SrRhSb (P63/mmc)

SrRhSb was built from SrPdSb (P63/mmc) by replacing Pd by Rh.

Our DFT code relaxed the cell in r2SCAN, with our DFT code's soft PAW datasets, plane waves to 500 eV, Gaussian smearing of 0.1 eV. A copy was also relaxed with PBEsol (our DFT code).

Computing times, on virtual CPUs of a shared AMD EPYC server
Method | k-points | One run
r2SCAN (our DFT code) | 10×10×4 | 46 s on 1 CPU
PBEsol (our DFT code) | 10×10×4 | 28 s on 1 CPU
r2SCAN+rVV10 (VASP) | 10×10×4 | not given
HSE06 (our DFT code) | 8×8×3 | 42 s on 4 CPUs
One run is the wall time to compute the 6-atom cell from scratch, at fixed geometry with those k-points, plus any analysis of its bands, orbitals and charges, which differs between methods.

The plasma energy is the unscreened one, from the bands' slopes on the Fermi surface, which was sampled on a fine grid of its own, and not on the k-mesh. It is not the plasmon's energy, which is shifted by transitions between bands. Among metals that have been measured, Drude fits to optical data mostly come within 10% of such values for simple and noble metals. They are up to about 40% lower for transition metals and their compounds, and lower still for strongly correlated ones. The mean over directions is a root mean square, and can be far from the value in any one direction: here the values in the basal plane and along c differ by a factor of up to 2.4. The product ρλ of resistivity and mean free path follows from the Fermi surface alone, which was sampled on a fine grid of its own, and not on the k-mesh. It assumes one mean free path λ for all electrons, and gives neither ρ nor λ by itself. The smaller it is, the less resistivity a thin film's or wire's surfaces add. As a guide to real films it is rough: among metals that have been measured, fits to resistivity against thickness match it for some, and are larger for most, at times tenfold. The mean over directions is a harmonic one, and can be far from the value in any one direction: here the values in the basal plane and along c differ by a factor of up to 3.3.

Formation energy (eV/atom): r2SCAN gives −0.794, PBEsol gives −0.663
Volume per atom (Å³): r2SCAN gives 26.63, PBEsol gives 25.75
Drude plasma energy (mean over directions), in eV: r2SCAN gives 4.67, PBEsol gives 4.43
Resistivity times mean free path, ρλ (mean over directions), in 10⁻¹⁶ Ω m²: r2SCAN gives 13.3, PBEsol gives 14.7

It has no band gap in r2SCAN. It has none in HSE06 either. Local-orbital PBEsol in the program CP2K disagrees on the formation energy, giving −0.430 eV/atom.

At 0 K, PBEsol finds an imaginary vibration in a supercell of 108 atoms, which may only come from too few k-points, though PBEsol in the program VASP finds no imaginary vibration at the zone centre.

The crystal is hexagonal (P63/mmc). Its primitive cell in POSCAR format:
SrRhSb
1.0
4.4549 0 0
-2.2274 3.858 0
0 0 9.2959
Sr Rh Sb
2 2 2
Direct
0 0 0
0 0 0.5
0.3333 0.6667 0.25
0.6667 0.3333 0.75
0.3333 0.6667 0.75
0.6667 0.3333 0.25